Relaxed structures from a DFT study of Zr on Sn's site in SnO (P4/nmm)

They can include metastable forms and reference structures, such as a clean host or a free molecule. Learned potentials proposed many of the starting structures, and made any amorphous part.

A periodic cell (O24Sn23Zr, charge +2), relaxed in r2SCAN+rVV10:
48
Lattice="7.5891 -3.7946 4.7668 3.7946 7.5891 -4.7668 -3.7946 7.5891 4.7668" pbc="T T T"
Sn 2.874 2.857 -1.161
Sn 2.925 6.749 -1.117
Sn 6.541 6.712 -1.103
Sn 2.904 10.353 -1.104
O 2.863 4.793 -0.099
O 0.997 6.696 -0.097
O 0.962 10.381 -0.07
O 4.727 2.812 -0.009
O 8.541 2.895 0.006
O 6.583 4.786 -0.048
O 2.801 0.934 0.1
O 0.987 2.816 0.112
O 4.721 6.667 0.128
O 6.615 8.526 0.118
O 2.869 8.552 0.13
O 4.736 10.428 0.108
O 0.941 14.272 0.107
Zr 0.952 0.951 0.97
Sn 0.993 4.844 1.108
Sn 8.462 4.783 1.139
Sn 0.903 8.526 1.143
Sn 0.96 12.249 1.125
Sn 4.814 0.945 1.163
Sn 4.718 4.721 1.152
Sn 4.739 8.547 1.309
Sn 6.635 2.854 3.541
Sn 6.641 -0.908 3.608
Sn 2.76 2.754 3.646
Sn -0.919 6.622 3.613
Sn 6.606 6.605 3.592
Sn 2.875 6.657 3.59
Sn 2.845 10.431 3.601
Sn 6.612 10.413 3.634
O 4.707 -0.924 4.673
O 6.703 0.972 4.739
O 4.694 2.786 4.668
O -0.943 4.702 4.712
O 2.818 4.692 4.667
O 6.598 4.704 4.737
O 0.962 6.666 4.733
O 6.663 8.518 4.741
O 4.736 6.632 4.796
O 2.893 8.554 4.779
O 6.695 -2.807 4.866
Sn 4.775 0.951 5.893
Sn 4.708 4.696 5.871
Sn 0.967 4.77 5.899
Sn 4.768 8.546 5.916

A periodic cell (O24Sn23Zr), relaxed in r2SCAN+rVV10:
48
Lattice="7.5891 -3.7946 4.7668 3.7946 7.5891 -4.7668 -3.7946 7.5891 4.7668" pbc="T T T"
Sn 2.908 6.718 -1.189
Sn 6.542 6.684 -1.195
Sn 2.92 10.372 -1.203
Sn 2.87 2.889 -1.146
O 2.832 0.936 0.046
O 4.732 2.823 0.019
O 8.551 2.865 0.023
O 6.612 4.743 0.021
O 2.856 4.753 -0.004
O 0.965 6.681 -0.03
O 6.636 8.521 0.017
O 2.856 8.554 0.04
O 0.949 10.408 -0.042
O 4.751 10.449 0.04
O 0.935 14.225 0.049
O 0.959 2.852 0.063
O 4.727 6.638 0.06
Zr 0.948 0.947 0.903
Sn 0.968 4.815 1.139
Sn 0.94 8.544 1.145
Sn 0.97 12.266 1.144
Sn 4.773 0.949 1.174
Sn 4.734 4.74 1.197
Sn 8.489 4.775 1.161
Sn 4.751 8.542 1.186
Sn 6.605 -0.91 3.599
Sn 2.779 2.779 3.569
Sn 6.622 2.861 3.6
Sn -0.914 6.594 3.608
Sn 2.876 6.644 3.627
Sn 6.616 6.623 3.612
Sn 2.845 10.443 3.636
Sn 6.594 10.39 3.602
O 4.733 -0.939 4.721
O 4.728 2.821 4.747
O 2.848 4.744 4.734
O 6.662 -2.831 4.804
O 6.66 0.961 4.755
O -0.934 4.739 4.771
O 6.619 4.734 4.769
O 4.748 6.647 4.809
O 0.962 6.659 4.758
O 6.637 8.529 4.768
O 2.876 8.554 4.803
Sn 4.741 0.937 5.912
Sn 4.712 4.711 5.913
Sn 0.97 4.752 5.928
Sn 4.763 8.551 5.96

A periodic cell (O24Sn23Zr, charge +1, atomic moments summing to 0.5 μB), relaxed in r2SCAN+rVV10:
48
Lattice="7.5891 -3.7946 4.7668 3.7946 7.5891 -4.7668 -3.7946 7.5891 4.7668" pbc="T T T"
Sn 2.87 2.868 -1.154
Sn 2.91 6.723 -1.151
Sn 6.556 6.692 -1.139
Sn 2.904 10.377 -1.149
O 2.856 4.767 -0.057
O 0.982 6.685 -0.061
O 0.949 10.396 -0.055
O 4.729 2.817 0
O 8.543 2.882 0.013
O 6.595 4.762 -0.016
O 2.826 0.929 0.076
O 0.976 2.84 0.09
O 10.46 4.772 0.073
O 4.725 6.655 0.085
O 6.623 8.53 0.059
O 2.866 8.558 0.071
O 4.748 10.445 0.061
O 0.935 14.238 0.078
Zr 0.95 0.948 0.963
Sn 0.98 4.825 1.126
Sn 0.93 8.534 1.144
Sn 0.955 12.257 1.134
Sn 4.798 0.946 1.161
Sn 4.723 4.737 1.164
Sn 8.471 4.776 1.153
Sn 4.744 8.55 1.233
Sn 6.623 -0.912 3.609
Sn 2.788 2.786 3.608
Sn 6.631 2.855 3.575
Sn -0.917 6.609 3.614
Sn 2.875 6.646 3.605
Sn 6.609 6.612 3.603
Sn 2.844 10.435 3.613
Sn 6.602 10.402 3.623
O 4.724 -0.929 4.71
O 4.716 2.806 4.712
O -0.944 4.724 4.748
O 2.839 4.723 4.71
O 0.965 6.657 4.745
O 6.644 8.522 4.748
O 6.681 0.964 4.752
O 6.611 4.715 4.755
O 4.741 6.635 4.799
O 2.884 8.552 4.784
Sn 4.752 0.953 5.902
Sn 4.719 4.709 5.897
Sn 0.972 4.756 5.911
Sn 4.762 8.542 5.928

A periodic cell (O50Sn49Zr, charge +2), relaxed in r2SCAN+rVV10:
100
Lattice="0 -11.3837 4.7668 -7.5891 3.7946 9.5336 -11.3837 3.7946 -4.7668" pbc="T T T"
Sn -12.322 -0.933 -1.173
Sn -8.543 -0.942 -1.171
Sn -12.269 2.93 -1.086
Sn -8.613 2.947 -1.093
O -12.301 1.011 -0.053
O -8.57 1.014 -0.069
O -14.208 2.878 -0.057
O -12.304 -2.858 -0.017
O -8.562 -2.86 -0.004
O -4.754 -2.838 0.039
O -10.431 -0.934 -0.005
O -6.685 -0.946 0.028
O -2.86 -0.923 0.001
O -4.792 0.968 0.009
O -10.426 -4.8 0.103
O -10.433 2.89 0.119
Zr -10.431 -6.645 0.996
Sn -14.208 0.974 1.13
Sn -6.694 0.99 1.13
Sn -6.567 -6.644 1.193
Sn -10.436 -2.789 1.173
Sn -6.657 -2.842 1.173
Sn -2.843 -2.841 1.17
Sn -10.434 0.955 1.165
Sn -2.928 0.954 1.186
Sn -14.272 4.739 1.163
Sn -4.75 -8.531 3.593
Sn -0.976 -8.53 3.632
Sn -4.716 -4.742 3.604
Sn -4.768 -0.953 3.604
Sn -12.332 -0.944 3.605
Sn -8.549 -0.949 3.602
Sn -16.122 2.814 3.626
Sn -12.345 2.854 3.649
Sn -8.544 2.859 3.634
Sn -12.265 -4.835 3.674
Sn -8.611 -4.821 3.677
O -6.686 -8.484 4.707
O -14.195 -4.791 4.702
O -6.666 -4.773 4.694
O -12.302 -2.905 4.701
O -8.576 -2.903 4.716
O -2.842 -8.569 4.762
O -4.704 -6.635 4.763
O -2.804 -4.733 4.775
O -4.737 -2.85 4.772
O -14.201 -0.977 4.781
O -6.669 -0.974 4.77
O -10.441 -0.944 4.765
O -16.113 0.92 4.785
O -4.771 0.935 4.757
O -12.341 0.952 4.785
O -8.543 0.951 4.763
O -14.247 2.849 4.809
O -6.641 2.845 4.767
O -10.444 2.851 4.787
O -16.148 4.748 4.765
O -12.352 4.748 4.817
O -0.903 -10.438 4.891
O -12.327 -6.645 4.915
O -8.555 -6.628 4.912
O -10.445 -4.781 4.886
O -18.024 6.689 4.877
Sn -6.604 -6.629 5.934
Sn -2.827 -6.638 5.913
Sn -14.196 -2.889 5.883
Sn -6.661 -2.876 5.889
Sn -10.441 -2.836 5.93
Sn -14.224 0.929 5.936
Sn -6.657 0.941 5.914
Sn -10.435 0.95 5.917
Sn -14.241 4.747 5.939
Sn -18.017 4.68 5.952
Sn -10.437 -6.635 6.097
Sn -4.76 -8.548 8.359
Sn -16.093 -4.768 8.4
Sn -12.308 -4.753 8.401
Sn -8.533 -4.771 8.403
Sn -4.726 -4.763 8.39
Sn -8.529 -0.97 8.388
Sn -16.09 -0.933 8.405
Sn -12.311 -0.942 8.397
Sn -12.369 2.844 8.398
Sn -8.57 2.819 8.408
O -4.717 -6.67 9.536
O -6.623 -4.767 9.534
O -14.229 -4.718 9.54
O -8.533 -2.867 9.544
O -14.224 -0.974 9.547
O -8.513 0.957 9.547
O -8.536 -6.647 9.582
O -10.429 -4.758 9.567
O -12.299 -2.847 9.554
O -6.634 -0.976 9.556
O -10.417 -0.934 9.562
O -16.166 -2.853 9.658
Sn -6.622 -6.659 10.702
Sn -10.437 -6.647 10.72
Sn -10.409 -2.854 10.703
Sn -6.631 -2.882 10.693

A periodic cell (O50Sn49Zr, charge +1, atomic moments summing to 0.5 μB), relaxed in r2SCAN+rVV10:
100
Lattice="0 -11.3837 4.7668 -7.5891 3.7946 9.5336 -11.3837 3.7946 -4.7668" pbc="T T T"
Sn -12.33 -0.937 -1.173
Sn -8.536 -0.94 -1.168
Sn -12.282 2.906 -1.152
Sn -8.59 2.917 -1.155
O -8.555 0.981 -0.052
O -12.319 -2.855 -0.014
O -8.55 -2.853 -0.004
O -4.748 -2.845 0.026
O -6.665 -0.952 0.017
O -10.434 -0.944 -0.015
O -2.855 -0.939 -0.004
O -12.315 0.98 -0.048
O -4.774 0.956 -0.005
O -14.218 2.865 -0.047
O -10.432 2.862 0.048
O -10.429 -4.771 0.066
Zr -10.432 -6.646 0.94
Sn -14.21 0.969 1.125
Sn -10.437 0.954 1.142
Sn -6.681 0.979 1.132
Sn -14.251 4.736 1.138
Sn -6.582 -6.647 1.171
Sn -10.439 -2.8 1.162
Sn -6.65 -2.845 1.17
Sn -2.843 -2.848 1.165
Sn -2.91 0.949 1.17
Sn -4.755 -8.535 3.597
Sn -0.983 -8.519 3.619
Sn -12.277 -4.809 3.616
Sn -8.594 -4.798 3.617
Sn -4.725 -4.742 3.602
Sn -12.332 -0.953 3.596
Sn -8.539 -0.953 3.596
Sn -4.755 -0.956 3.599
Sn -16.121 2.818 3.613
Sn -12.339 2.845 3.625
Sn -8.538 2.848 3.612
O -6.663 -8.508 4.723
O -14.208 -4.773 4.717
O -6.65 -4.761 4.709
O -12.314 -2.878 4.718
O -8.559 -2.875 4.726
O -4.762 0.94 4.745
O -0.93 -10.44 4.845
O -2.846 -8.559 4.762
O -12.33 -6.647 4.834
O -8.545 -6.632 4.827
O -4.717 -6.639 4.754
O -10.438 -4.758 4.824
O -2.82 -4.741 4.768
O -4.737 -2.85 4.758
O -14.211 -0.971 4.767
O -6.654 -0.964 4.762
O -10.437 -0.942 4.753
O -16.116 0.924 4.766
O -12.337 0.946 4.77
O -8.537 0.947 4.756
O -14.239 2.841 4.788
O -10.438 2.841 4.768
O -6.638 2.842 4.758
O -16.138 4.738 4.764
O -12.34 4.737 4.793
O -18.024 6.655 4.839
Sn -6.622 -6.633 5.911
Sn -2.839 -6.638 5.918
Sn -14.201 -2.881 5.883
Sn -6.656 -2.873 5.886
Sn -10.436 -2.84 5.912
Sn -14.224 0.928 5.92
Sn -10.433 0.943 5.908
Sn -6.646 0.939 5.905
Sn -18.021 4.687 5.937
Sn -14.232 4.735 5.934
Sn -10.433 -6.641 5.996
Sn -4.747 -8.546 8.356
Sn -16.088 -4.782 8.387
Sn -12.311 -4.76 8.388
Sn -8.534 -4.769 8.383
Sn -4.727 -4.763 8.371
Sn -8.534 -0.97 8.378
Sn -16.088 -0.921 8.388
Sn -12.314 -0.945 8.389
Sn -12.36 2.839 8.389
Sn -8.572 2.81 8.391
O -4.726 -6.662 9.526
O -10.429 -4.763 9.549
O -6.626 -4.764 9.523
O -14.225 -4.738 9.536
O -12.307 -2.852 9.536
O -8.533 -2.866 9.531
O -14.225 -0.965 9.539
O -6.636 -0.976 9.54
O -8.524 0.946 9.534
O -8.535 -6.651 9.553
O -16.14 -2.854 9.609
O -10.422 -0.947 9.551
Sn -10.433 -6.655 10.698
Sn -6.625 -6.657 10.686
Sn -10.416 -2.858 10.69
Sn -6.632 -2.877 10.678

A periodic cell (O24Sn23Zr, charge +2), relaxed in HSE06:
48
Lattice="7.5891 -3.7946 4.7668 3.7946 7.5891 -4.7668 -3.7946 7.5891 4.7668" pbc="T T T"
Sn 2.877 2.86 -1.156
Sn 2.924 6.742 -1.108
Sn 6.549 6.71 -1.086
Sn 2.905 10.361 -1.091
O 2.858 4.79 -0.102
O 1.005 6.692 -0.096
O 0.965 10.385 -0.07
O 4.724 2.811 -0.014
O 8.546 2.898 0.006
O 6.584 4.79 -0.042
O 2.794 0.929 0.099
O 0.991 2.81 0.112
O 4.722 6.664 0.119
O 6.611 8.526 0.111
O 2.873 8.552 0.112
O 4.739 10.429 0.102
O 0.941 14.28 0.116
Zr 0.958 0.957 0.965
Sn 4.812 0.946 1.15
Sn 4.716 4.725 1.138
Sn 0.988 4.838 1.097
Sn 8.464 4.781 1.132
Sn 0.914 8.528 1.128
Sn 0.955 12.249 1.119
Sn 4.737 8.546 1.287
Sn 6.634 -0.905 3.616
Sn 6.633 2.853 3.558
Sn -0.914 6.617 3.614
Sn 6.605 6.609 3.606
Sn 2.873 6.651 3.603
Sn 2.848 10.432 3.614
Sn 6.608 10.41 3.642
Sn 2.764 2.761 3.663
O 4.71 -0.926 4.677
O 6.7 0.968 4.738
O 4.691 2.784 4.671
O -0.951 4.706 4.712
O 2.82 4.691 4.676
O 6.602 4.703 4.737
O 0.959 6.664 4.734
O 6.659 8.524 4.745
O 4.734 6.631 4.794
O 2.888 8.555 4.78
O 6.705 -2.804 4.873
Sn 4.766 0.954 5.882
Sn 4.715 4.7 5.863
Sn 0.966 4.763 5.885
Sn 4.76 8.541 5.909

A periodic cell (O24Sn23Zr, charge +1, net moment 1 μB), relaxed in HSE06:
48
Lattice="7.5891 -3.7946 4.7668 3.7946 7.5891 -4.7668 -3.7946 7.5891 4.7668" pbc="T T T"
Sn 2.876 2.868 -1.14
Sn 2.903 6.717 -1.142
Sn 6.561 6.691 -1.132
Sn 2.898 10.382 -1.138
O 2.858 4.767 -0.058
O 0.984 6.681 -0.055
O 4.732 2.815 0.001
O 8.544 2.88 0.016
O 6.6 4.765 -0.017
O 6.62 8.53 0.05
O 0.95 10.402 -0.048
O 2.827 0.928 0.084
O 0.979 2.838 0.091
O 10.461 4.774 0.078
O 4.725 6.655 0.073
O 2.866 8.558 0.059
O 4.746 10.443 0.052
O 0.935 14.241 0.081
Zr 0.951 0.949 0.909
Sn 4.727 4.738 1.146
Sn 0.982 4.82 1.117
Sn 8.474 4.775 1.142
Sn 0.934 8.536 1.127
Sn 0.957 12.265 1.125
Sn 4.797 0.945 1.155
Sn 4.744 8.549 1.212
Sn 6.615 -0.908 3.629
Sn 2.79 2.789 3.618
Sn 6.629 2.854 3.593
Sn -0.912 6.608 3.63
Sn 2.874 6.642 3.622
Sn 6.613 6.614 3.619
Sn 2.846 10.434 3.631
Sn 6.6 10.403 3.639
O 4.72 -0.928 4.714
O 4.713 2.807 4.715
O -0.945 4.725 4.746
O 2.838 4.719 4.713
O 0.966 6.655 4.748
O 6.679 0.965 4.759
O 6.61 4.716 4.758
O 4.741 6.634 4.801
O 2.881 8.55 4.786
O 6.642 8.525 4.753
Sn 4.744 0.955 5.89
Sn 4.717 4.708 5.888
Sn 0.97 4.751 5.896
Sn 4.757 8.54 5.918

A periodic cell (O24Sn23Zr), relaxed in HSE06:
48
Lattice="7.5891 -3.7946 4.7668 3.7946 7.5891 -4.7668 -3.7946 7.5891 4.7668" pbc="T T T"
Sn 2.902 6.712 -1.178
Sn 6.549 6.687 -1.186
Sn 2.917 10.377 -1.193
Sn 2.877 2.894 -1.135
O 4.734 2.823 0.02
O 8.552 2.864 0.023
O 2.855 4.746 0.001
O 6.617 4.737 0.023
O 4.729 6.643 0.044
O 0.961 6.677 -0.019
O 6.634 8.524 0.004
O 2.858 8.555 0.025
O 0.942 10.413 -0.032
O 2.834 0.937 0.05
O 0.962 2.849 0.064
O 0.936 14.224 0.052
Zr 0.949 0.947 0.846
Sn 0.971 4.811 1.132
Sn 0.945 8.546 1.128
Sn 0.971 12.269 1.136
Sn 4.774 0.95 1.162
Sn 4.737 4.746 1.173
Sn 8.488 4.774 1.151
Sn 4.752 8.545 1.167
Sn 6.599 -0.908 3.617
Sn 2.787 2.784 3.572
Sn 6.62 2.86 3.622
Sn -0.909 6.59 3.625
Sn 2.873 6.641 3.643
Sn 6.617 6.624 3.632
Sn 6.595 10.385 3.621
Sn 2.845 10.441 3.651
O 4.74 -0.938 4.735
O 2.846 4.748 4.74
O 6.66 -2.833 4.806
O 6.661 0.96 4.762
O 4.731 2.822 4.755
O 0.959 2.859 4.79
O -0.937 4.746 4.779
O 6.615 4.734 4.774
O 4.745 6.644 4.809
O 0.962 6.658 4.764
O 6.635 8.528 4.772
O 2.871 8.553 4.804
Sn 4.736 0.942 5.899
Sn 0.969 4.746 5.91
Sn 4.706 4.71 5.906
Sn 4.758 8.547 5.941

A periodic cell (O24Sn23Zr, charge +2), relaxed in DD-RSH-CAM:
48
Lattice="7.5891 -3.7946 4.7668 3.7946 7.5891 -4.7668 -3.7946 7.5891 4.7668" pbc="T T T"
Sn 2.882 2.866 -1.137
Sn 2.918 6.734 -1.095
Sn 6.554 6.707 -1.073
Sn 2.9 10.364 -1.077
O 2.859 4.793 -0.091
O 1.006 6.689 -0.088
O 0.967 10.387 -0.063
O 4.726 2.815 -0.011
O 8.545 2.896 0.007
O 6.588 4.792 -0.037
O 2.844 12.292 -0.05
O 2.794 0.93 0.095
O 0.99 2.809 0.105
O 4.722 6.666 0.107
O 6.61 8.528 0.1
O 2.874 8.55 0.1
O 4.739 10.427 0.092
O 0.942 14.282 0.113
Zr 0.958 0.958 0.948
Sn 4.809 0.947 1.134
Sn 4.72 4.732 1.123
Sn 0.984 4.832 1.083
Sn 8.468 4.778 1.119
Sn 0.919 8.528 1.111
Sn 0.955 12.254 1.105
Sn 4.736 8.545 1.264
Sn 6.626 -0.903 3.634
Sn 6.633 2.853 3.577
Sn -0.909 6.612 3.634
Sn 2.87 6.647 3.62
Sn 6.609 6.61 3.624
Sn 2.848 10.434 3.632
Sn 2.769 2.767 3.676
Sn 6.606 10.406 3.661
O 4.707 -0.925 4.686
O 6.697 0.969 4.739
O 4.69 2.787 4.675
O 2.82 4.689 4.682
O 6.605 4.705 4.737
O 0.96 6.661 4.739
O 6.658 8.523 4.749
O 4.734 6.631 4.788
O 2.885 8.553 4.778
O 6.706 -2.804 4.87
Sn 4.719 4.704 5.847
Sn 4.761 0.959 5.865
Sn 0.967 4.755 5.869
Sn 4.755 8.537 5.891

A periodic cell (O24Sn23Zr, charge +1, net moment 1 μB), relaxed in DD-RSH-CAM:
48
Lattice="7.5891 -3.7946 4.7668 3.7946 7.5891 -4.7668 -3.7946 7.5891 4.7668" pbc="T T T"
Sn 2.881 2.873 -1.122
Sn 2.898 6.711 -1.125
Sn 6.568 6.688 -1.115
Sn 2.894 10.386 -1.121
O 2.858 4.767 -0.05
O 4.734 2.818 0.005
O 8.543 2.877 0.017
O 6.603 4.765 -0.014
O 0.984 6.678 -0.049
O 6.621 8.531 0.043
O 0.951 10.404 -0.042
O 4.746 10.443 0.044
O 2.829 0.929 0.08
O 0.979 2.84 0.085
O 10.459 4.774 0.076
O 4.726 6.656 0.064
O 2.865 8.557 0.051
O 0.936 14.24 0.079
Zr 0.952 0.951 0.882
Sn 4.795 0.945 1.139
Sn 4.731 4.744 1.129
Sn 0.979 4.816 1.103
Sn 8.477 4.772 1.129
Sn 0.936 8.536 1.11
Sn 0.957 12.269 1.112
Sn 4.744 8.549 1.187
Sn 6.61 -0.906 3.646
Sn 2.793 2.793 3.633
Sn 6.63 2.854 3.611
Sn -0.908 6.605 3.647
Sn 2.871 6.639 3.639
Sn 6.616 6.615 3.638
Sn 2.846 10.434 3.649
Sn 6.598 10.399 3.657
O 4.72 -0.926 4.721
O 4.712 2.809 4.717
O -0.945 4.724 4.749
O 2.838 4.718 4.717
O 6.677 0.966 4.759
O 6.612 4.717 4.757
O 4.741 6.632 4.796
O 0.966 6.652 4.753
O 2.878 8.548 4.786
O 6.641 8.524 4.756
Sn 4.741 0.959 5.874
Sn 0.971 4.746 5.88
Sn 4.719 4.711 5.872
Sn 4.753 8.535 5.9

A periodic cell (O24Sn23Zr), relaxed in DD-RSH-CAM:
48
Lattice="7.5891 -3.7946 4.7668 3.7946 7.5891 -4.7668 -3.7946 7.5891 4.7668" pbc="T T T"
Sn 2.896 6.706 -1.16
Sn 6.558 6.685 -1.167
Sn 2.911 10.381 -1.175
Sn 2.881 2.897 -1.118
O 2.837 0.937 0.048
O 4.736 2.825 0.022
O 8.551 2.86 0.023
O 2.855 4.745 0.006
O 6.62 4.735 0.025
O 4.731 6.645 0.035
O 0.959 6.675 -0.013
O 6.634 8.525 0
O 2.857 8.554 0.018
O 0.941 10.415 -0.025
O 0.963 2.851 0.059
O 0.936 14.223 0.05
Zr 0.95 0.948 0.818
Sn 4.772 0.95 1.147
Sn 0.969 4.807 1.117
Sn 8.491 4.771 1.137
Sn 0.945 8.545 1.111
Sn 4.751 8.546 1.145
Sn 0.971 12.273 1.123
Sn 4.74 4.751 1.154
Sn 6.595 -0.906 3.634
Sn 2.791 2.788 3.589
Sn 6.621 2.859 3.64
Sn -0.906 6.589 3.641
Sn 6.619 6.625 3.65
Sn 6.592 10.382 3.638
Sn 2.87 6.639 3.66
Sn 2.845 10.439 3.669
O 4.743 -0.937 4.743
O 2.845 4.749 4.745
O 6.658 -2.834 4.803
O 6.659 0.96 4.763
O 4.734 2.825 4.757
O 0.958 2.858 4.783
O -0.938 4.748 4.782
O 6.616 4.735 4.772
O 4.745 6.643 4.803
O 0.961 6.656 4.767
O 6.634 8.527 4.775
O 2.868 8.551 4.804
Sn 4.734 0.947 5.882
Sn 0.969 4.742 5.893
Sn 4.707 4.712 5.888
Sn 4.755 8.542 5.922
